Crystal record: Ti2RuCu (P4mm)

The starting structure is that of TiCu (P4/nmm), with half of the Cu replaced by Ru in one ordered arrangement.

How was it computed?
The DFT code relaxed the cell in PBEsol, with the DFT code's soft PAW datasets, plane waves to 420 eV, Gaussian smearing of 0.1 eV. A copy was also relaxed with the machine-learned potential PET-OMat-S.

Computing times, on virtual CPUs of a shared Intel Xeon (Granite Rapids) server
Method | k-points | One run
PBEsol | 13×13×7 | 56 s on 1 CPU
r2SCAN | 13×13×7 | 2.2 min on 1 CPU
PET-OMat-S | n/a | under 1 s on 1 CPU
One run is the wall time to compute the 4-atom cell from scratch, at fixed geometry with those k-points, plus any analysis of its bands, orbitals and charges, which differs between methods.

The plasma energy is the unscreened one, from the bands' slopes on the Fermi surface, which was sampled on a fine grid of its own, and not on the k-mesh. It is not the plasmon's energy, which is shifted by transitions between bands. Among metals that have been measured, Drude fits to optical data mostly come within 10% of such values for simple and noble metals. They are up to about 40% lower for transition metals and their compounds, and lower still for strongly correlated ones. The mean over directions is a root mean square. The product ρλ of resistivity and mean free path follows from the Fermi surface alone, which was sampled on a fine grid of its own, and not on the k-mesh. It assumes one mean free path λ for all electrons, and gives neither ρ nor λ by itself. The smaller it is, the less resistivity a thin film's or wire's surfaces add. As a guide to real films it is rough: among metals that have been measured, fits to resistivity against thickness match it for some, and are larger for most, at times tenfold. The mean over directions is a harmonic one.

What does the calculation predict?
Method | Formation energy (eV/atom) | Volume per atom (Å³) | Drude plasma energy (mean over directions), in eV | Resistivity times mean free path, ρλ (mean over directions), in 10⁻¹⁶ Ω m²
PBEsol | −0.202 | 14.07 | 4.08 | 9.8
PET-OMat-S | −0.201 | 14.61 | n/a | n/a

It has no band gap in PBEsol, and the states at the Fermi level are mainly Ti d and Ru d.

What is known of its stability?
At 0 K, PET-OMat-S finds no imaginary vibration in a supercell of 16 atoms.

Where are the atoms?
Tetragonal, P4mm (No. 99), with a = 3.137 Å, c = 5.716 Å
Ti 1a (0, 0, 0.353), 1b (1/2, 1/2, 0.648)
Cu 1a (0, 0, 0.871)
Ru 1b (1/2, 1/2, 0.128)